Relaxed structures: TaCo2Al

In TaCo2Al, every Ta atom was replaced by Mo or W. Each began in the structure of TaCo2Al, and the atoms and the lattice relaxed within its symmetry.

TaCo2Al (Fm-3m), spin-polarized, relaxed in LDA (GPAW):
{"group": "Fm-3m", "cell": {"a": 5.83}, "sites": [["Al", "4b", 0, 0, 0.5], ["Co", "8c", 0.25, 0.25, 0.25], ["Ta", "4a", 0, 0, 0]]}

TaCo2Al (Fm-3m), spin-polarized, relaxed in TM (VASP):
{"group": "Fm-3m", "cell": {"a": 5.904}, "sites": [["Al", "4b", 0, 0, 0.5], ["Co", "8c", 0.25, 0.25, 0.25], ["Ta", "4a", 0, 0, 0]]}

MoCo2Al (Fm-3m), spin-polarized, relaxed in PBEsol (VASP):
{"group": "Fm-3m", "cell": {"a": 5.816}, "sites": [["Al", "4b", 0, 0, 0.5], ["Co", "8c", 0.25, 0.25, 0.25], ["Mo", "4a", 0, 0, 0]]}

MoCo2Al (Fm-3m), spin-polarized, relaxed in TM (VASP):
{"group": "Fm-3m", "cell": {"a": 5.843}, "sites": [["Al", "4b", 0, 0, 0.5], ["Co", "8c", 0.25, 0.25, 0.25], ["Mo", "4a", 0, 0, 0]]}

WCo2Al (Fm-3m), spin-polarized, unstable to distortion according to a learned potential, relaxed in LDA (GPAW):
{"group": "Fm-3m", "cell": {"a": 5.767}, "sites": [["Al", "4b", 0, 0, 0.5], ["Co", "8c", 0.25, 0.25, 0.25], ["W", "4a", 0, 0, 0]]}

WCo2Al (Fm-3m), spin-polarized, unstable to distortion according to a learned potential, relaxed in TM (VASP) (doubtful):
{"group": "Fm-3m", "cell": {"a": 5.848}, "sites": [["Al", "4b", 0, 0, 0.5], ["Co", "8c", 0.25, 0.25, 0.25], ["W", "4a", 0, 0, 0]]}

WCo2Al (Fm-3m), held on the lattice of TaCo2Al, spin-polarized, relaxed in PBEsol (VASP):
{"group": "Fm-3m", "cell": {"a": 5.887}, "sites": [["Al", "4b", 0, 0, 0.5], ["Co", "8c", 0.25, 0.25, 0.25], ["W", "4a", 0, 0, 0]]}

WCo2Al (Fm-3m), held on the lattice of TaCo2Al, spin-polarized, relaxed in LDA (GPAW):
{"group": "Fm-3m", "cell": {"a": 5.83}, "sites": [["Al", "4b", 0, 0, 0.5], ["Co", "8c", 0.25, 0.25, 0.25], ["W", "4a", 0, 0, 0]]}

WCo2Al (Fm-3m), held on the lattice of TaCo2Al, spin-polarized, relaxed in TM (VASP) (doubtful):
{"group": "Fm-3m", "cell": {"a": 5.904}, "sites": [["Al", "4b", 0, 0, 0.5], ["Co", "8c", 0.25, 0.25, 0.25], ["W", "4a", 0, 0, 0]]}
